Relaxed structures: AlB2P2As

A uniaxial stress strained AlB2P2As along [001]. Positive strain is tensile. Indices refer to the conventional cell of the ordered crystal (I-4m2). The atoms and the rest of the lattice relaxed, so that the only stress is the imposed one.

AlB2P2As (I-4m2), relaxed in WC (GPAW):
{"group": "I-4m2", "cell": {"a": 3.44, "c": 15.211}, "sites": [["Al", "2a", 0, 0, 0], ["As", "2d", 0, 0.5, 0.75], ["B", "4e", 0, 0, 0.3287], ["P", "4f", 0, 0.5, 0.1013]]}

AlB2P2As (I-4m2), relaxed in r2SCAN+D4 (VASP):
{"group": "I-4m2", "cell": {"a": 3.439, "c": 15.167}, "sites": [["Al", "2a", 0, 0, 0], ["As", "2d", 0, 0.5, 0.75], ["B", "4e", 0, 0, 0.3288], ["P", "4f", 0, 0.5, 0.1006]]}

AlB2P2As (I-4m2), +0.5% uniaxial strain along [001], relaxed in PBEsol (Quantum ESPRESSO):
{"group": "I-4m2", "cell": {"a": 3.434, "c": 15.279}, "sites": [["Al", "2a", 0, 0, 0], ["As", "2d", 0, 0.5, 0.75], ["B", "4e", 0, 0, 0.3288], ["P", "4f", 0, 0.5, 0.1012]]}

AlB2P2As (I-4m2), +0.5% uniaxial strain along [001], relaxed in WC (GPAW):
{"group": "I-4m2", "cell": {"a": 3.435, "c": 15.287}, "sites": [["Al", "2a", 0, 0, 0], ["As", "2d", 0, 0.5, 0.75], ["B", "4e", 0, 0, 0.3287], ["P", "4f", 0, 0.5, 0.1013]]}

AlB2P2As (I-4m2), +0.5% uniaxial strain along [001], relaxed in r2SCAN+D4 (VASP):
{"group": "I-4m2", "cell": {"a": 3.435, "c": 15.243}, "sites": [["Al", "2a", 0, 0, 0], ["As", "2d", 0, 0.5, 0.75], ["B", "4e", 0, 0, 0.3288], ["P", "4f", 0, 0.5, 0.1006]]}

AlB2P2As (I-4m2), +0.5% uniaxial strain along [001], relaxed in LDA (CP2K):
{"group": "I-4m2", "cell": {"a": 3.408, "c": 15.142}, "sites": [["Al", "2a", 0, 0, 0], ["As", "2d", 0, 0.5, 0.75], ["B", "4e", 0, 0, 0.3288], ["P", "4f", 0, 0.5, 0.101]]}

AlB2P2As (I-4m2), +1% uniaxial strain along [001], relaxed in PBEsol (Quantum ESPRESSO):
{"group": "I-4m2", "cell": {"a": 3.43, "c": 15.355}, "sites": [["Al", "2a", 0, 0, 0], ["As", "2d", 0, 0.5, 0.75], ["B", "4e", 0, 0, 0.3288], ["P", "4f", 0, 0.5, 0.1013]]}

AlB2P2As (I-4m2), +1% uniaxial strain along [001], relaxed in WC (GPAW):
{"group": "I-4m2", "cell": {"a": 3.431, "c": 15.363}, "sites": [["Al", "2a", 0, 0, 0], ["As", "2d", 0, 0.5, 0.75], ["B", "4e", 0, 0, 0.3287], ["P", "4f", 0, 0.5, 0.1013]]}

AlB2P2As (I-4m2), +1% uniaxial strain along [001], relaxed in r2SCAN+D4 (VASP):
{"group": "I-4m2", "cell": {"a": 3.431, "c": 15.319}, "sites": [["Al", "2a", 0, 0, 0], ["As", "2d", 0, 0.5, 0.75], ["B", "4e", 0, 0, 0.3288], ["P", "4f", 0, 0.5, 0.1006]]}

AlB2P2As (I-4m2), +1% uniaxial strain along [001], relaxed in LDA (CP2K):
{"group": "I-4m2", "cell": {"a": 3.404, "c": 15.217}, "sites": [["Al", "2a", 0, 0, 0], ["As", "2d", 0, 0.5, 0.75], ["B", "4e", 0, 0, 0.3288], ["P", "4f", 0, 0.5, 0.1011]]}

AlB2P2As (I-4m2), +1.5% uniaxial strain along [001], relaxed in PBEsol (Quantum ESPRESSO):
{"group": "I-4m2", "cell": {"a": 3.426, "c": 15.431}, "sites": [["Al", "2a", 0, 0, 0], ["As", "2d", 0, 0.5, 0.75], ["B", "4e", 0, 0, 0.3288], ["P", "4f", 0, 0.5, 0.1013]]}

AlB2P2As (I-4m2), +1.5% uniaxial strain along [001], relaxed in WC (GPAW):
{"group": "I-4m2", "cell": {"a": 3.427, "c": 15.439}, "sites": [["Al", "2a", 0, 0, 0], ["As", "2d", 0, 0.5, 0.75], ["B", "4e", 0, 0, 0.3287], ["P", "4f", 0, 0.5, 0.1014]]}

AlB2P2As (I-4m2), +1.5% uniaxial strain along [001], relaxed in r2SCAN+D4 (VASP):
{"group": "I-4m2", "cell": {"a": 3.427, "c": 15.395}, "sites": [["Al", "2a", 0, 0, 0], ["As", "2d", 0, 0.5, 0.75], ["B", "4e", 0, 0, 0.3288], ["P", "4f", 0, 0.5, 0.1006]]}

AlB2P2As (I-4m2), +1.5% uniaxial strain along [001], relaxed in LDA (CP2K):
{"group": "I-4m2", "cell": {"a": 3.4, "c": 15.293}, "sites": [["Al", "2a", 0, 0, 0], ["As", "2d", 0, 0.5, 0.75], ["B", "4e", 0, 0, 0.3288], ["P", "4f", 0, 0.5, 0.1011]]}

AlB2P2As (I-4m2), +1.5% uniaxial strain along [001], other dimensions held, relaxed in PBEsol (Quantum ESPRESSO):
{"group": "I-4m2", "cell": {"a": 3.439, "c": 15.431}, "sites": [["Al", "2a", 0, 0, 0], ["As", "2d", 0, 0.5, 0.75], ["B", "4e", 0, 0, 0.3288], ["P", "4f", 0, 0.5, 0.1012]]}

AlB2P2As (I-4m2), +1.5% uniaxial strain along [001], other dimensions held, relaxed in WC (GPAW):
{"group": "I-4m2", "cell": {"a": 3.44, "c": 15.439}, "sites": [["Al", "2a", 0, 0, 0], ["As", "2d", 0, 0.5, 0.75], ["B", "4e", 0, 0, 0.3287], ["P", "4f", 0, 0.5, 0.1013]]}

AlB2P2As (I-4m2), +1.5% uniaxial strain along [001], other dimensions held, relaxed in r2SCAN+D4 (VASP):
{"group": "I-4m2", "cell": {"a": 3.439, "c": 15.395}, "sites": [["Al", "2a", 0, 0, 0], ["As", "2d", 0, 0.5, 0.75], ["B", "4e", 0, 0, 0.3288], ["P", "4f", 0, 0.5, 0.1006]]}

AlB2P2As (I-4m2), +1.5% uniaxial strain along [001], other dimensions held, relaxed in LDA (CP2K):
{"group": "I-4m2", "cell": {"a": 3.413, "c": 15.293}, "sites": [["Al", "2a", 0, 0, 0], ["As", "2d", 0, 0.5, 0.75], ["B", "4e", 0, 0, 0.3288], ["P", "4f", 0, 0.5, 0.101]]}
